Relaxed structures: CdTe

Films of CdTe with (10-10) faces were cut to different thicknesses. Each has the bulk's composition, and bare surfaces. The in-plane lattice was held at the bulk's, and all atoms relaxed.

The (10-10) surface of CdTe (P3121), 5.2 Å film, relaxed in PBEsol:
8
Lattice="4.523 0 0 0 10.2647 0 0 0 16.9137" pbc="T T F"
Te 0.212 6.096 6.667
Te 0.992 1.471 7.244
Cd 2.348 4.476 7.406
Cd 0.982 8.824 8.009
Cd 3.244 1.441 8.904
Cd 0.086 5.789 9.508
Te 3.254 8.794 9.67
Te 2.473 4.168 10.247

The (10-10) surface of CdTe (P3121), 17.0 Å film, relaxed in PBEsol:
26
Lattice="4.523 0 0 0 10.2647 0 0 0 28.6549" pbc="T T F"
Te 4.284 4.667 5.977
Cd 2.017 6.035 6.689
Cd 0.093 9.769 7.674
Te 2.4 8.317 8.162
Te 1.254 1.875 8.42
Cd 3.822 3.828 8.655
Te 2.079 5.185 10.327
Cd 1.548 0.403 10.729
Cd 3.528 6.799 12.11
Te 3.585 1.726 12.314
Te 1.207 8.522 12.444
Cd 1.405 3.544 12.514
Cd 4.414 0 14.327
Te 4.483 5.132 14.327
Cd 1.405 6.721 16.141
Te 1.207 1.743 16.211
Te 3.585 8.539 16.341
Cd 3.528 3.466 16.545
Cd 1.548 9.862 17.926
Te 2.079 5.08 18.327
Cd 3.822 6.437 19.999
Te 1.254 8.39 20.235
Te 2.4 1.948 20.492
Cd 0.093 0.495 20.981
Cd 2.017 4.23 21.966
Te 4.284 5.598 22.677
